Relaxed structures: Hf4SnGe

One point defect at a time was put into Hf4SnGe: Hf vacancy; H interstitial. The perfect cell has 24 atoms. Its lattice was held, and the atoms relaxed.

A neutral Hf vacancy in Hf4SnGe (P4/mcc), 24-atom cell, relaxed in r2SCAN:
23
Lattice="6.739 0 5.4517 0 6.739 5.4517 -6.739 0 5.4517" pbc="T T T"
Sn 0.055 0.193 1.344
Hf -2.384 1.102 5.452
Hf 4.299 1.064 5.452
Hf 1.072 2.384 5.452
Hf -1.106 4.404 5.452
Ge -3.483 3.362 6.789
Ge 3.432 3.374 6.798
Hf -1.143 2.41 8.031
Hf 2.418 1.097 8.12
Hf 1.074 4.349 8.052
Hf -2.392 5.633 8.144
Hf -4.321 1.097 8.235
Hf 4.347 5.633 8.211
Hf 5.596 2.41 8.324
Hf -5.665 4.349 8.303
Sn -0.02 6.651 9.539
Sn 0.055 0.193 9.559
Ge -3.307 3.374 9.557
Ge 3.256 3.362 9.566
Hf -0.923 4.115 10.903
Hf -4.334 5.588 10.903
Hf 2.402 5.67 10.903
Sn -0.02 6.651 12.267

A neutral Hf vacancy in Hf4SnGe (P4/mcc), 24-atom cell, relaxed in PBEsol:
23
Lattice="6.6835 0 5.4205 0 6.6835 5.4205 -6.6835 0 5.4205" pbc="T T T"
Sn 0.059 0.203 1.337
Hf -1.136 2.393 2.862
Hf -2.369 1.101 5.42
Hf 4.262 1.057 5.42
Hf 1.069 2.362 5.42
Hf -1.105 4.371 5.42
Ge -3.466 3.328 6.748
Ge 3.413 3.353 6.758
Hf -1.136 2.393 7.979
Hf 1.07 4.317 8
Hf 2.405 1.085 8.058
Hf -2.378 5.585 8.083
Hf -4.279 1.085 8.203
Hf 4.305 5.585 8.178
Hf -5.613 4.317 8.262
Sn 0.059 0.203 9.504
Ge 3.217 3.328 9.513
Ge -3.271 3.353 9.504
Sn -0.031 6.591 9.484
Hf -0.881 4.047 10.841
Hf -4.3 5.547 10.841
Hf 2.375 5.623 10.841
Sn -0.031 6.591 12.198

A neutral H interstitial in Hf4SnGe (P4/mcc), 24-atom cell, relaxed in r2SCAN:
{"group": "F222", "cell": {"a": 10.903, "b": 13.478, "c": 13.478}, "sites": [["Ge", "8f", 0, 0.2492, 0], ["Ge", "8h", 0.25, 0.25, 0.5001], ["H", "4a", 0, 0, 0], ["Hf", "16k", 0.1242, 0.1788, 0.669], ["Hf", "16k", 0.1248, 0.0813, 0.4283], ["Hf", "16k", 0.1262, 0.1786, 0.1688], ["Hf", "16k", 0.1284, 0.0833, 0.927], ["Sn", "8g", 0, 0, 0.2489], ["Sn", "8i", 0.25, 0.0001, 0.75]]}

A neutral H interstitial in Hf4SnGe (P4/mcc), 24-atom cell, relaxed in PBEsol:
{"group": "F222", "cell": {"a": 10.841, "b": 13.367, "c": 13.367}, "sites": [["Ge", "8f", 0, 0.2491, 0], ["Ge", "8h", 0.25, 0.25, 0.5002], ["H", "4a", 0, 0, 0], ["Hf", "16k", 0.124, 0.179, 0.669], ["Hf", "16k", 0.1248, 0.0813, 0.4285], ["Hf", "16k", 0.1262, 0.1788, 0.1687], ["Hf", "16k", 0.1284, 0.0834, 0.927], ["Sn", "8g", 0, 0, 0.2489], ["Sn", "8i", 0.25, 0.0001, 0.75]]}
